Relaxed structures: GeSi3

One point defect at a time was put into GeSi3: Si vacancy (site 6 of 12); Ge vacancy (site 3 of 4); Ge vacancy (site 4 of 4). The perfect cell has 48 atoms. Its lattice was held, and the atoms relaxed.

A neutral Si vacancy (site 6 of 12) in GeSi3 (P3m1), 48-atom cell, spin-polarized, relaxed in r2SCAN:
{"group": "P31m", "cell": {"a": 6.7, "c": 25.58}, "sites": [["Ge", "1a", 0, 0, 0.2346], ["Ge", "1a", 0, 0, 0.721], ["Ge", "2b", "1/3", "2/3", 0.2346], ["Ge", "2b", "1/3", "2/3", 0.7353], ["Ge", "3c", 0, 0.6661, 0.3621], ["Ge", "3c", 0, 0.6662, 0.1072], ["Si", "1a", 0, 0, 0.1398], ["Si", "1a", 0, 0, 0.3946], ["Si", "1a", 0, 0, 0.4872], ["Si", "1a", 0, 0, 0.8894], ["Si", "1a", 0, 0, 0.9822], ["Si", "2b", "1/3", "2/3", 0.14], ["Si", "2b", "1/3", "2/3", 0.3954], ["Si", "2b", "1/3", "2/3", 0.4886], ["Si", "2b", "1/3", "2/3", 0.642], ["Si", "2b", "1/3", "2/3", 0.8874], ["Si", "2b", "1/3", "2/3", 0.981], ["Si", "3c", 0, 0.6643, 0.6117], ["Si", "3c", 0, 0.6659, 0.0123], ["Si", "3c", 0, 0.6665, 0.2674], ["Si", "3c", 0, 0.6686, 0.5196], ["Si", "3c", 0, 0.67, 0.857], ["Si", "3c", 0, 0.677, 0.7637]]}

A neutral Si vacancy (site 6 of 12) in GeSi3 (P3m1), 48-atom cell, spin-polarized, relaxed in PBEsol:
{"group": "P31m", "cell": {"a": 6.691, "c": 25.52}, "sites": [["Ge", "1a", 0, 0, 0.2905], ["Ge", "1a", 0, 0, 0.7648], ["Ge", "2b", "1/3", "2/3", 0.2659], ["Ge", "2b", "1/3", "2/3", 0.7651], ["Ge", "3c", 0, 0.3341, 0.8936], ["Ge", "3c", 0, 0.3353, 0.6362], ["Si", "1a", 0, 0, 0.0186], ["Si", "1a", 0, 0, 0.1114], ["Si", "1a", 0, 0, 0.5118], ["Si", "1a", 0, 0, 0.6042], ["Si", "1a", 0, 0, 0.8602], ["Si", "2b", "1/3", "2/3", 0.0211], ["Si", "2b", "1/3", "2/3", 0.1153], ["Si", "2b", "1/3", "2/3", 0.3594], ["Si", "2b", "1/3", "2/3", 0.5075], ["Si", "2b", "1/3", "2/3", 0.6014], ["Si", "2b", "1/3", "2/3", 0.86], ["Si", "3c", 0, 0.3122, 0.3838], ["Si", "3c", 0, 0.3158, 0.2391], ["Si", "3c", 0, 0.3272, 0.4771], ["Si", "3c", 0, 0.3273, 0.1454], ["Si", "3c", 0, 0.3341, 0.7313], ["Si", "3c", 0, 0.3349, 0.989]]}

A neutral Ge vacancy (site 3 of 4) in GeSi3 (P3m1), 48-atom cell, spin-polarized, relaxed in r2SCAN:
47
Lattice="5.8023 3.35 0 5.8023 -3.35 0 0 0 -25.5798" pbc="T T T"
Si 5.93 -1.191 -25.183
Si 7.873 2.145 -25.226
Si 4.013 2.16 -25.226
Si 5.883 -1.163 -22.8
Si 3.957 2.187 -22.826
Si 7.821 2.18 -22.826
Si 2.015 1.07 -22.016
Si 5.88 1.075 -22.01
Si 9.745 1.07 -22.01
Si 1.961 1.101 -19.625
Si 5.827 1.104 -19.627
Si 9.694 1.102 -19.627
Ge 5.821 -1.127 -18.771
Ge 3.892 2.222 -18.774
Ge 7.758 2.218 -18.774
Si 5.764 -1.094 -16.331
Si 9.642 -1.095 -16.343
Si 7.703 2.247 -16.343
Si 7.701 -2.213 -15.564
Si 5.762 1.148 -15.527
Si 9.623 1.136 -15.527
Si 7.653 -2.185 -13.188
Si 5.712 1.186 -13.125
Si 9.566 1.16 -13.125
Si 5.721 -1.07 -12.401
Si 9.547 -1.083 -12.313
Si 1.843 -1.027 -12.313
Si 5.665 -1.037 -10.046
Si 9.448 -1.062 -9.904
Si 1.776 -0.951 -9.904
Ge 3.73 -2.145 -9.203
Ge 5.657 1.192 -9.203
Ge 7.464 -2.076 -8.863
Si 9.81 1.007 -6.833
Si 5.967 1.051 -6.833
Si 6.123 -1.302 -6.357
Ge 2.154 -1.009 -6.046
Ge 3.885 1.99 -6.046
Si 6.071 -1.272 -3.871
Si 2.13 -1.209 -3.661
Si 4.046 2.11 -3.661
Ge 4.107 -2.325 -2.909
Ge 6.001 0.956 -2.909
Ge 2.116 1.012 -2.796
Si 4.028 -2.304 -0.451
Si 5.944 1.013 -0.451
Si 2.06 1.044 -0.388

A neutral Ge vacancy (site 3 of 4) in GeSi3 (P3m1), 48-atom cell, spin-polarized, relaxed in PBEsol:
47
Lattice="5.7944 3.3454 0 5.7944 -3.3454 0 0 0 -25.5196" pbc="T T T"
Si 7.856 2.14 -25.182
Si 4.006 2.163 -25.182
Si 5.912 -1.183 -25.136
Si 5.871 -1.16 -22.756
Si 3.951 2.186 -22.784
Si 7.808 2.176 -22.784
Si 2.012 1.069 -21.974
Si 5.872 1.075 -21.964
Si 9.731 1.069 -21.964
Si 1.961 1.098 -19.584
Si 5.823 1.1 -19.585
Si 9.685 1.098 -19.585
Ge 5.814 -1.126 -18.718
Ge 3.888 2.219 -18.723
Ge 7.748 2.214 -18.723
Si 5.758 -1.094 -16.279
Si 9.635 -1.095 -16.293
Si 7.697 2.24 -16.293
Si 7.697 -2.213 -15.52
Si 5.76 1.144 -15.47
Si 9.616 1.13 -15.47
Si 7.654 -2.189 -13.149
Si 5.714 1.18 -13.07
Si 9.561 1.152 -13.07
Si 5.728 -1.077 -12.355
Si 9.541 -1.09 -12.259
Si 1.851 -1.027 -12.259
Si 5.687 -1.053 -10.001
Si 9.432 -1.073 -9.856
Si 1.783 -0.941 -9.856
Ge 3.735 -2.144 -9.161
Ge 5.656 1.182 -9.161
Ge 7.469 -2.082 -8.749
Si 9.791 1.005 -6.783
Si 5.957 1.054 -6.783
Si 6.146 -1.318 -6.364
Ge 2.143 -0.904 -6.094
Ge 3.786 1.941 -6.094
Si 6.066 -1.272 -3.891
Si 2.119 -1.191 -3.697
Si 4.022 2.105 -3.697
Ge 4.089 -2.318 -2.939
Ge 5.983 0.963 -2.939
Ge 2.106 1.015 -2.788
Si 4.015 -2.297 -0.478
Si 5.929 1.017 -0.478
Si 2.05 1.047 -0.386

A neutral Ge vacancy (site 4 of 4) in GeSi3 (P3m1), 48-atom cell, spin-polarized, relaxed in r2SCAN:
{"group": "P31m", "cell": {"a": 6.7, "c": 25.58}, "sites": [["Ge", "1a", 0, 0, 0.361], ["Ge", "2b", "1/3", "2/3", 0.1107], ["Ge", "2b", "1/3", "2/3", 0.3573], ["Ge", "3c", 0, 0.3255, 0.2302], ["Ge", "3c", 0, 0.3335, 0.7353], ["Si", "1a", 0, 0, 0.0162], ["Si", "1a", 0, 0, 0.2677], ["Si", "1a", 0, 0, 0.5158], ["Si", "1a", 0, 0, 0.6093], ["Si", "1a", 0, 0, 0.7681], ["Si", "1a", 0, 0, 0.8609], ["Si", "2b", "1/3", "2/3", 0.0161], ["Si", "2b", "1/3", "2/3", 0.2619], ["Si", "2b", "1/3", "2/3", 0.5164], ["Si", "2b", "1/3", "2/3", 0.6095], ["Si", "2b", "1/3", "2/3", 0.7684], ["Si", "2b", "1/3", "2/3", 0.8616], ["Si", "3c", 0, 0.2771, 0.1355], ["Si", "3c", 0, 0.3321, 0.8923], ["Si", "3c", 0, 0.333, 0.986], ["Si", "3c", 0, 0.3333, 0.6404], ["Si", "3c", 0, 0.3345, 0.4849], ["Si", "3c", 0, 0.3358, 0.3919]]}

A neutral Ge vacancy (site 4 of 4) in GeSi3 (P3m1), 48-atom cell, spin-polarized, relaxed in PBEsol:
{"group": "P31m", "cell": {"a": 6.691, "c": 25.52}, "sites": [["Ge", "1a", 0, 0, 0.6398], ["Ge", "2b", "1/3", "2/3", 0.6451], ["Ge", "2b", "1/3", "2/3", 0.8879], ["Ge", "3c", 0, 0.6659, 0.2641], ["Ge", "3c", 0, 0.6771, 0.7728], ["Si", "1a", 0, 0, 0.1381], ["Si", "1a", 0, 0, 0.2309], ["Si", "1a", 0, 0, 0.391], ["Si", "1a", 0, 0, 0.485], ["Si", "1a", 0, 0, 0.7334], ["Si", "1a", 0, 0, 0.9731], ["Si", "2b", "1/3", "2/3", 0.1362], ["Si", "2b", "1/3", "2/3", 0.2297], ["Si", "2b", "1/3", "2/3", 0.3907], ["Si", "2b", "1/3", "2/3", 0.4842], ["Si", "2b", "1/3", "2/3", 0.7411], ["Si", "2b", "1/3", "2/3", 0.983], ["Si", "3c", 0, 0.6629, 0.6094], ["Si", "3c", 0, 0.6652, 0.516], ["Si", "3c", 0, 0.6666, 0.3594], ["Si", "3c", 0, 0.67, 0.1052], ["Si", "3c", 0, 0.6731, 0.0113], ["Si", "3c", 0, 0.7429, 0.8686]]}
